Relaxed structures: Cs2PdH2

Films of Cs2PdH2 with (001) faces were cut to different thicknesses. Each has the bulk's composition, and bare surfaces. Indices refer to the conventional cell of the ordered crystal (Pnnm). The in-plane lattice was held at the bulk's, and all atoms relaxed.

The (001) surface of Cs2PdH2 (Pnnm), 8.1 Å film, relaxed in HSE06:
15
Lattice="7.0581 0 0 0 8.5615 0 0 0 18.4219" pbc="T T F"
Cs 4.334 2.028 6.463
Cs 2.724 6.533 6.463
Pd 0 0 6.573
H 1.529 0.729 6.573
H 5.529 7.833 6.573
Cs 0.723 2.147 9.211
H 4.947 3.376 9.211
Pd 3.529 4.281 9.211
H 2.112 5.186 9.211
Cs 6.335 6.414 9.211
Pd 0 0 11.848
H 1.529 0.729 11.849
H 5.529 7.833 11.849
Cs 4.334 2.028 11.959
Cs 2.724 6.533 11.959

The (001) surface of Cs2PdH2 (Pnnm), 8.1 Å film, relaxed in PBEsol:
15
Lattice="6.8249 0 0 0 8.336 0 0 0 18.4219" pbc="T T F"
Cs 4.248 2.01 6.492
Cs 2.577 6.326 6.492
Pd 0 0 6.62
H 1.49 0.78 6.589
H 5.335 7.556 6.589
Cs 0.735 2.079 9.211
H 4.806 3.243 9.211
Pd 3.412 4.168 9.211
H 2.019 5.093 9.211
Cs 6.089 6.257 9.211
Pd 0 0 11.802
H 1.49 0.78 11.833
H 5.335 7.556 11.833
Cs 4.248 2.01 11.93
Cs 2.577 6.326 11.93

The (001) surface of Cs2PdH2 (Pnnm), 8.1 Å film, relaxed in r2SCAN:
15
Lattice="6.9481 0 0 0 8.5124 0 0 0 18.4219" pbc="T T F"
Cs 4.301 2.041 6.443
Cs 2.647 6.471 6.443
H 1.494 0.783 6.549
H 5.455 7.73 6.549
Pd 0 0 6.572
Cs 0.728 2.133 9.211
H 4.864 3.32 9.211
Pd 3.474 4.256 9.211
H 2.084 5.192 9.211
Cs 6.22 6.379 9.211
Pd 0 0 11.85
H 1.494 0.783 11.873
H 5.455 7.73 11.873
Cs 4.301 2.041 11.979
Cs 2.647 6.471 11.979

The (001) surface of Cs2PdH2 (Pnnm), 10.8 Å film, relaxed in HSE06:
20
Lattice="7.0581 0 0 0 8.5615 0 0 0 21.1329" pbc="T T F"
Cs 4.315 2.036 6.406
Cs 2.743 6.526 6.406
Pd 0 0 6.641
H 1.536 0.709 6.641
H 5.522 7.853 6.641
H 5.018 3.495 9.037
Pd 3.529 4.281 9.03
H 2.04 5.067 9.037
Cs 0.709 2.131 9.255
Cs 6.349 6.43 9.255
Cs 4.238 2.149 11.878
Cs 2.82 6.412 11.878
Pd 0 0 12.103
H 1.489 0.786 12.096
H 5.569 7.776 12.096
H 5.065 3.572 14.492
Pd 3.529 4.281 14.492
H 1.993 4.99 14.492
Cs 0.786 2.245 14.727
Cs 6.272 6.316 14.727

The (001) surface of Cs2PdH2 (Pnnm), 10.8 Å film, relaxed in PBEsol:
20
Lattice="6.8249 0 0 0 8.336 0 0 0 21.1329" pbc="T T F"
Cs 4.23 2.016 6.464
Cs 2.595 6.32 6.464
Pd 0 0 6.723
H 1.499 0.76 6.693
H 5.326 7.576 6.693
H 4.897 3.395 9.062
Pd 3.412 4.168 9.058
H 1.928 4.941 9.062
Cs 0.714 2.046 9.301
Cs 6.111 6.29 9.301
Cs 4.126 2.122 11.831
Cs 2.699 6.214 11.831
Pd 0 0 12.075
H 1.484 0.773 12.071
H 5.341 7.563 12.071
H 4.911 3.408 14.44
Pd 3.412 4.168 14.41
H 1.913 4.928 14.44
Cs 0.818 2.152 14.669
Cs 6.007 6.184 14.669

The (001) surface of Cs2PdH2 (Pnnm), 10.8 Å film, relaxed in r2SCAN:
20
Lattice="6.9481 0 0 0 8.5124 0 0 0 21.1329" pbc="T T F"
Cs 4.285 2.048 6.387
Cs 2.663 6.464 6.387
H 1.504 0.759 6.639
H 5.444 7.754 6.639
Pd 0 0 6.66
H 4.957 3.472 9.029
Pd 3.474 4.256 9.026
H 1.991 5.04 9.029
Cs 0.71 2.104 9.284
Cs 6.238 6.409 9.284
Cs 4.184 2.152 11.849
Cs 2.764 6.36 11.849
Pd 0 0 12.107
H 1.483 0.784 12.104
H 5.465 7.728 12.104
H 4.978 3.498 14.494
Pd 3.474 4.256 14.473
H 1.97 5.015 14.494
Cs 0.811 2.208 14.746
Cs 6.137 6.305 14.746

The (001) surface of Cs2PdH2 (Pnnm), 13.6 Å film, relaxed in HSE06:
25
Lattice="7.0581 0 0 0 8.5615 0 0 0 23.8438" pbc="T T F"
Cs 4.32 2.035 6.39
Cs 2.738 6.527 6.39
Pd 0 0 6.554
H 1.533 0.717 6.554
H 5.525 7.844 6.554
H 4.999 3.461 9.07
Pd 3.529 4.281 9.064
H 2.059 5.101 9.07
Cs 0.71 2.127 9.18
Cs 6.348 6.435 9.18
Pd 0 0 11.922
H 1.532 0.706 11.922
Cs 4.232 2.171 11.922
Cs 2.826 6.39 11.922
H 5.526 7.856 11.922
Cs 0.71 2.127 14.664
Cs 6.348 6.435 14.664
H 4.999 3.461 14.774
Pd 3.529 4.281 14.78
H 2.059 5.101 14.774
Pd 0 0 17.29
H 1.533 0.717 17.29
H 5.525 7.844 17.29
Cs 4.32 2.035 17.454
Cs 2.738 6.527 17.454

The (001) surface of Cs2PdH2 (Pnnm), 13.6 Å film, relaxed in PBEsol:
25
Lattice="6.8249 0 0 0 8.336 0 0 0 23.8438" pbc="T T F"
Cs 4.236 2.015 6.481
Cs 2.589 6.321 6.481
H 1.494 0.771 6.633
H 5.331 7.565 6.633
Pd 0 0 6.664
H 4.873 3.354 9.128
Pd 3.412 4.168 9.124
H 1.952 4.982 9.128
Cs 0.717 2.045 9.253
Cs 6.108 6.291 9.253
Pd 0 0 11.922
H 1.535 0.673 11.922
Cs 4.113 2.16 11.922
Cs 2.711 6.176 11.922
H 5.29 7.663 11.922
Cs 0.717 2.045 14.591
Cs 6.108 6.291 14.591
H 4.873 3.354 14.715
Pd 3.412 4.168 14.72
H 1.952 4.982 14.715
Pd 0 0 17.18
H 1.494 0.771 17.211
H 5.331 7.565 17.211
Cs 4.236 2.015 17.362
Cs 2.589 6.321 17.362

The (001) surface of Cs2PdH2 (Pnnm), 13.6 Å film, relaxed in r2SCAN:
25
Lattice="6.9481 0 0 0 8.5124 0 0 0 23.8438" pbc="T T F"
Cs 4.291 2.048 6.381
Cs 2.657 6.464 6.381
H 1.499 0.771 6.544
H 5.449 7.741 6.544
Pd 0 0 6.567
H 4.934 3.432 9.075
Pd 3.474 4.256 9.072
H 2.014 5.08 9.075
Cs 0.714 2.1 9.202
Cs 6.234 6.413 9.202
Pd 0 0 11.922
H 1.534 0.686 11.922
Cs 4.175 2.192 11.922
Cs 2.773 6.321 11.922
H 5.414 7.826 11.922
Cs 0.714 2.1 14.642
Cs 6.234 6.413 14.642
H 4.934 3.432 14.769
Pd 3.474 4.256 14.772
H 2.014 5.08 14.769
Pd 0 0 17.277
H 1.499 0.771 17.3
H 5.449 7.741 17.3
Cs 4.291 2.048 17.463
Cs 2.657 6.464 17.463

The (001) surface of Cs2PdH2 (Pnnm), 16.3 Å film, relaxed in HSE06:
30
Lattice="7.0581 0 0 0 8.5615 0 0 0 26.5548" pbc="T T F"
Cs 4.317 2.035 6.36
Cs 2.741 6.527 6.36
Pd 0 0 6.559
H 1.535 0.713 6.56
H 5.523 7.848 6.56
H 5.009 3.48 9.016
Pd 3.529 4.281 9.01
H 2.049 5.082 9.016
Cs 0.706 2.127 9.181
Cs 6.352 6.435 9.181
Cs 4.226 2.173 11.857
Cs 2.832 6.388 11.857
Pd 0 0 11.959
H 1.525 0.718 11.958
H 5.533 7.844 11.958
H 5.054 3.563 14.596
Pd 3.529 4.281 14.596
H 2.004 4.998 14.596
Cs 0.697 2.108 14.697
Cs 6.361 6.454 14.697
Cs 4.235 2.154 17.374
Cs 2.823 6.408 17.374
Pd 0 0 17.545
H 1.48 0.801 17.539
H 5.578 7.76 17.539
H 5.064 3.568 19.995
Pd 3.529 4.281 19.995
H 1.994 4.994 19.995
Cs 0.788 2.246 20.195
Cs 6.27 6.316 20.195

The (001) surface of Cs2PdH2 (Pnnm), 16.3 Å film, relaxed in PBEsol:
30
Lattice="6.8249 0 0 0 8.336 0 0 0 26.5548" pbc="T T F"
Cs 4.234 2.015 6.474
Cs 2.591 6.321 6.474
Pd 0 0 6.693
H 1.495 0.768 6.662
H 5.33 7.568 6.662
H 4.884 3.373 9.098
Pd 3.412 4.168 9.094
H 1.941 4.963 9.098
Cs 0.714 2.043 9.281
Cs 6.111 6.293 9.281
Cs 4.11 2.157 11.882
Cs 2.715 6.178 11.882
Pd 0 0 11.989
H 1.524 0.694 11.989
H 5.301 7.642 11.989
H 4.936 3.474 14.566
Pd 3.412 4.168 14.566
H 1.888 4.862 14.566
Cs 0.697 2.01 14.673
Cs 6.127 6.325 14.673
Cs 4.127 2.125 17.274
Cs 2.698 6.211 17.274
Pd 0 0 17.461
H 1.472 0.795 17.457
H 5.353 7.541 17.457
H 4.908 3.4 19.892
Pd 3.412 4.168 19.862
H 1.917 4.936 19.892
Cs 0.822 2.153 20.08
Cs 6.003 6.183 20.08

The (001) surface of Cs2PdH2 (Pnnm), 16.3 Å film, relaxed in r2SCAN:
30
Lattice="6.9481 0 0 0 8.5124 0 0 0 26.5548" pbc="T T F"
Cs 4.286 2.048 6.359
Cs 2.662 6.464 6.359
Pd 0 0 6.592
H 1.502 0.763 6.571
H 5.446 7.749 6.571
H 4.948 3.456 9.022
Pd 3.474 4.256 9.019
H 2.001 5.056 9.022
Cs 0.709 2.101 9.221
Cs 6.239 6.412 9.221
Cs 4.169 2.186 11.852
Cs 2.779 6.327 11.852
Pd 0 0 11.977
H 1.523 0.705 11.977
H 5.425 7.808 11.977
H 4.997 3.551 14.578
Pd 3.474 4.256 14.578
H 1.951 4.961 14.578
Cs 0.695 2.07 14.703
Cs 6.253 6.442 14.703
Cs 4.183 2.155 17.334
Cs 2.765 6.357 17.334
Pd 0 0 17.536
H 1.474 0.8 17.532
H 5.475 7.712 17.532
H 4.976 3.493 19.984
Pd 3.474 4.256 19.962
H 1.972 5.019 19.984
Cs 0.812 2.208 20.196
Cs 6.136 6.304 20.196
